Orthorhombic MgHg3O4 from first principles

This crystal was derived from MgCd3O4 (Pmmm) by replacing Cd by Hg.

Method
r2SCAN: meta-GGA DFT (VASP), gave the structure
PBEsol: plane-wave DFT (VASP), relaxed for itself
MACE-MPA-0: machine-learned potential, relaxed for itself

Computing times, on virtual CPUs of a shared Intel Xeon server
Method | k-points | One run
r2SCAN (VASP) | 12×8×6 | not given
r2SCAN (GPAW) | 12×8×6 | 7.8 min on 8 CPUs
PBEsol (VASP) | 12×8×6 | not given
TPSS (VASP) | 12×8×6 | not given
MN12-L (VASP) | 12×8×6 | not given
HSE06 (VASP) | 7×5×3 | not given
MACE-MPA-0 | n/a | under 1 s on 1 CPU
One run is the wall time to compute the 8-atom cell from scratch, at fixed geometry with those k-points, plus any analysis of its bands, orbitals and charges, which differs between methods.

A machine-learned potential finds that this structure, once disturbed, distorts and gains at least 47 meV per atom. The density of states is a broadened average over interpolated bands, and can be 20% or more from the value at the Fermi level itself.

Properties
Property | r2SCAN | PBEsol | MACE-MPA-0
Formation energy (eV/atom) | −0.850 | −0.804 | −0.858
Volume per atom (Å³) | 13.57 | 13.30 | 14.61
Bulk modulus (GPa) | n/a | 124 | 77
Density of states at E_F (states/eV per atom) | 0.20 | 0.20 | n/a
Highest phonon at Γ (cm⁻¹) | n/a | 453 | 530

It has no band gap in r2SCAN, and the states at the Fermi level are mainly O p and Hg d.

Stability
At 0 K, PBEsol finds it unstable, with imaginary vibration at the zone centre (down to 50i cm⁻¹).

Structure
The crystal is orthorhombic (Pmmm). Its primitive cell in POSCAR format:
MgHg3O4
1.0
3.3601 0 0
0 4.4085 0
0 0 7.3294
O Mg Hg
4 1 3
Direct
0 0.5 0
0 0.5 0.5
0.5 0 0.1956
0.5 0 0.8044
0 0 0
0 0 0.5
0.5 0.5 0.2359
0.5 0.5 0.7641